Relaxed structures: WCrB8

One point defect at a time was put into WCrB8: B vacancy (site 1 of 4); B vacancy (site 3 of 4). The perfect cell has 30 atoms. Its lattice was held, and the atoms relaxed.

A neutral B vacancy (site 1 of 4) in WCrB8 (C2/m), 30-atom cell, relaxed in PBE (VASP):
29
Lattice="3.7371 -4.3894 -0.0057 -3.7371 -4.3894 0.0057 1.0725 0 -7.3661" pbc="T T T"
W 1.085 -5.857 -7.357
W 1.085 -2.922 -7.357
B -1.014 -5.833 -6.803
B 2.735 -4.389 -6.765
B -1.014 -2.946 -6.803
B 1.388 -7.332 -5.595
B 1.371 -4.389 -5.593
B 1.388 -1.447 -5.595
B 0.218 -5.861 -5.319
B 3.991 -4.389 -5.34
B 0.218 -2.918 -5.319
B -1.128 -5.832 -4.174
B 2.645 -4.389 -4.194
B -1.128 -2.947 -4.174
Cr 0.514 -7.287 -3.705
Cr 0.541 -4.389 -3.674
Cr 0.514 -1.492 -3.705
B 2.2 -5.859 -3.174
B 2.2 -2.92 -3.174
B -1.552 -4.389 -3.107
B 0.867 -5.886 -2.039
B 0.867 -2.893 -2.039
B -0.357 -7.258 -1.774
B -0.342 -4.389 -1.778
B -0.357 -1.52 -1.774
B 2.094 -5.838 -0.596
B -1.616 -4.389 -0.597
B 2.094 -2.941 -0.596
W -3.734 -4.389 -0.008

A neutral B vacancy (site 3 of 4) in WCrB8 (C2/m), 30-atom cell, relaxed in PBE (VASP):
29
Lattice="3.7371 -4.3894 -0.0057 -3.7371 -4.3894 0.0057 1.0725 0 -7.3661" pbc="T T T"
W 1.075 -5.855 -7.361
W 1.075 -2.924 -7.361
B -1.015 -5.843 -6.754
B 2.723 -4.389 -6.773
B -1.015 -2.936 -6.754
B 1.394 -7.332 -5.564
B 1.383 -4.389 -5.591
B 1.394 -1.447 -5.564
B 0.209 -5.828 -5.317
B 3.965 -4.389 -5.305
B 0.209 -2.951 -5.317
B -1.109 -5.887 -4.183
B 2.619 -4.389 -4.166
B -1.109 -2.892 -4.183
Cr 0.485 -7.265 -3.702
Cr 0.599 -4.389 -3.68
Cr 0.485 -1.514 -3.702
B 2.184 -5.874 -3.138
B 2.184 -2.905 -3.138
B 0.793 -5.836 -2.059
B -2.833 -4.389 -2.056
B 0.793 -2.943 -2.059
B -0.259 -7.339 -1.772
B -0.332 -4.389 -1.783
B -0.259 -1.44 -1.772
B -1.648 -4.389 -0.663
B 2.088 -5.852 -0.645
B 2.088 -2.927 -0.645
W -3.734 -4.389 0.002
